Relaxed structures: Mg5Zn4Al4

One point defect at a time was put into Mg5Zn4Al4: Mg vacancy (4-fold site); Zn-on-Mg antisite (4-fold site); Al-on-Zn antisite. The perfect cell has 26 atoms. Its lattice was held, and the atoms relaxed.

Mg5Zn4Al4 (P-1), relaxed in r2SCAN:
{"group": "P-1", "cell": {"a": 4.034, "b": 7.893, "c": 7.893, "alpha": 86.26, "beta": 75.2, "gamma": 75.2}, "sites": [["Al", "2i", 0.1063, 0.3128, 0.4737], ["Al", "2i", 0.4194, 0.4736, 0.6869], ["Mg", "1a", 0, 0, 0], ["Mg", "2i", 0.2983, 0.3312, 0.0716], ["Mg", "2i", 0.3704, 0.9284, 0.3311], ["Zn", "2i", 0.061, 0.6945, 0.1844], ["Zn", "2i", 0.2449, 0.8155, 0.6944]]}

Mg5Zn4Al4 (P-1), relaxed in PBEsol:
{"group": "P-1", "cell": {"a": 4.031, "b": 7.89, "c": 7.89, "alpha": 86.26, "beta": 75.2, "gamma": 75.2}, "sites": [["Al", "2i", 0.107, 0.4751, 0.3117], ["Al", "2i", 0.4177, 0.6886, 0.4751], ["Mg", "1a", 0, 0, 0], ["Mg", "2i", 0.2989, 0.0718, 0.3308], ["Mg", "2i", 0.3709, 0.3308, 0.9282], ["Zn", "2i", 0.061, 0.1829, 0.6948], ["Zn", "2i", 0.2435, 0.6948, 0.8171]]}

A neutral Mg vacancy (4-fold site) in Mg5Zn4Al4 (P-1), 26-atom cell, relaxed in r2SCAN:
{"group": "P-1", "cell": {"a": 7.893, "b": 7.893, "c": 8.068, "alpha": 75.2, "beta": 75.2, "gamma": 86.26}, "sites": [["Al", "2i", 0.3098, 0.4729, 0.0492], ["Al", "2i", 0.3154, 0.4651, 0.5604], ["Al", "2i", 0.4663, 0.6861, 0.7181], ["Al", "2i", 0.4734, 0.6893, 0.2022], ["Mg", "1b", 0, 0, 0.5], ["Mg", "2i", 0.0699, 0.658, 0.8114], ["Mg", "2i", 0.0706, 0.6639, 0.3224], ["Mg", "2i", 0.3353, 0.0691, 0.6447], ["Mg", "2i", 0.3412, 0.0701, 0.1512], ["Zn", "2i", 0.1713, 0.2744, 0.89], ["Zn", "2i", 0.1905, 0.3026, 0.3756], ["Zn", "2i", 0.2711, 0.8263, 0.9759], ["Zn", "2i", 0.3047, 0.8104, 0.4699]]}

A neutral Mg vacancy (4-fold site) in Mg5Zn4Al4 (P-1), 26-atom cell, relaxed in PBEsol:
{"group": "P-1", "cell": {"a": 7.89, "b": 7.89, "c": 8.061, "alpha": 75.2, "beta": 75.2, "gamma": 86.26}, "sites": [["Al", "2i", 0.3057, 0.4741, 0.0479], ["Al", "2i", 0.3158, 0.4625, 0.5637], ["Al", "2i", 0.4658, 0.6873, 0.7215], ["Al", "2i", 0.4756, 0.6917, 0.1965], ["Mg", "1b", 0, 0, 0.5], ["Mg", "2i", 0.0696, 0.6574, 0.8076], ["Mg", "2i", 0.0708, 0.6643, 0.3262], ["Mg", "2i", 0.3339, 0.0676, 0.6436], ["Mg", "2i", 0.34, 0.069, 0.1535], ["Zn", "2i", 0.163, 0.2626, 0.8956], ["Zn", "2i", 0.1918, 0.3031, 0.3752], ["Zn", "2i", 0.2571, 0.8308, 0.9781], ["Zn", "2i", 0.308, 0.8084, 0.4689]]}

A neutral Zn-on-Mg antisite (4-fold site) in Mg5Zn4Al4 (P-1), 26-atom cell, relaxed in r2SCAN:
{"group": "P-1", "cell": {"a": 7.893, "b": 7.893, "c": 8.068, "alpha": 75.2, "beta": 75.2, "gamma": 86.26}, "sites": [["Al", "2i", 0.3093, 0.4746, 0.0507], ["Al", "2i", 0.3142, 0.469, 0.5576], ["Al", "2i", 0.4715, 0.6871, 0.7147], ["Al", "2i", 0.4737, 0.6885, 0.2043], ["Mg", "1b", 0, 0, 0.5], ["Mg", "2i", 0.0708, 0.6657, 0.8126], ["Mg", "2i", 0.071, 0.6706, 0.3172], ["Mg", "2i", 0.3294, 0.07, 0.647], ["Mg", "2i", 0.3336, 0.0707, 0.1517], ["Zn", "1a", 0, 0, 0], ["Zn", "2i", 0.1789, 0.2887, 0.8841], ["Zn", "2i", 0.1865, 0.3055, 0.3767], ["Zn", "2i", 0.2884, 0.8217, 0.972], ["Zn", "2i", 0.3069, 0.8115, 0.47]]}

A neutral Zn-on-Mg antisite (4-fold site) in Mg5Zn4Al4 (P-1), 26-atom cell, relaxed in PBEsol:
{"group": "P-1", "cell": {"a": 7.89, "b": 7.89, "c": 8.061, "alpha": 75.2, "beta": 75.2, "gamma": 86.26}, "sites": [["Al", "2i", 0.308, 0.4758, 0.0506], ["Al", "2i", 0.3128, 0.4705, 0.5577], ["Al", "2i", 0.4726, 0.6884, 0.7141], ["Al", "2i", 0.4752, 0.6898, 0.2036], ["Mg", "1b", 0, 0, 0.5], ["Mg", "2i", 0.0708, 0.6671, 0.8123], ["Mg", "2i", 0.0712, 0.6713, 0.317], ["Mg", "2i", 0.3284, 0.0702, 0.6476], ["Mg", "2i", 0.3323, 0.0708, 0.1517], ["Zn", "1a", 0, 0, 0], ["Zn", "2i", 0.1774, 0.2884, 0.8844], ["Zn", "2i", 0.1853, 0.3053, 0.3772], ["Zn", "2i", 0.288, 0.8227, 0.972], ["Zn", "2i", 0.3067, 0.8132, 0.4696]]}

A neutral Al-on-Zn antisite in Mg5Zn4Al4 (P-1), 26-atom cell, relaxed in r2SCAN:
26
Lattice="-5.3962 -5.3962 -2.0169 5.3962 -5.3962 -2.0169 0 0 8.0678" pbc="T T T"
Al -0.865 -6.556 -2.022
Zn 2.729 -6.055 -2.011
Mg 5.344 -5.412 -2.005
Mg 1.381 -8.596 -1.941
Zn -0.674 -8.145 0.002
Mg -3.22 -6.815 0.025
Al 1.145 -6.254 0.008
Al -1.128 -4.518 0.029
Mg 3.219 -3.988 -0.009
Zn 0.672 -2.637 0.003
Mg 1.385 -8.592 1.94
Al -0.861 -6.553 2.02
Zn 2.767 -6.046 2.013
Mg -5.394 -5.394 2.008
Zn -2.751 -4.764 2.018
Al 0.894 -4.243 2.02
Mg -1.401 -2.178 2.015
Zn -0.625 -8.161 4.031
Mg -3.216 -6.826 4.007
Al 1.164 -6.287 4.025
Al -1.126 -4.527 4.003
Mg 3.219 -4 4.045
Zn 0.65 -2.642 4.031
Al -2.776 -4.717 6.049
Al 0.851 -4.249 6.048
Mg -1.38 -2.149 6.054

A neutral Al-on-Zn antisite in Mg5Zn4Al4 (P-1), 26-atom cell, relaxed in PBEsol:
26
Lattice="-5.3937 -5.3937 -2.0153 5.3937 -5.3937 -2.0153 0 0 8.0614" pbc="T T T"
Al -0.878 -6.553 -2.021
Zn 2.733 -6.06 -2.008
Mg 5.338 -5.412 -2.002
Mg 1.376 -8.591 -1.937
Zn -0.682 -8.152 0.003
Mg -3.219 -6.809 0.026
Al 1.142 -6.263 0.01
Al -1.125 -4.5 0.031
Mg 3.219 -3.99 -0.01
Zn 0.68 -2.625 0.002
Mg 1.38 -8.589 1.935
Al -0.874 -6.551 2.019
Zn 2.775 -6.049 2.01
Mg -5.392 -5.391 2.006
Zn -2.758 -4.758 2.016
Al 0.907 -4.241 2.019
Mg -1.399 -2.176 2.014
Zn -0.628 -8.168 4.027
Mg -3.213 -6.822 4.002
Al 1.166 -6.3 4.02
Al -1.124 -4.511 3.998
Mg 3.219 -4.002 4.044
Zn 0.655 -2.632 4.028
Al -2.787 -4.703 6.044
Al 0.862 -4.247 6.042
Mg -1.374 -2.142 6.05
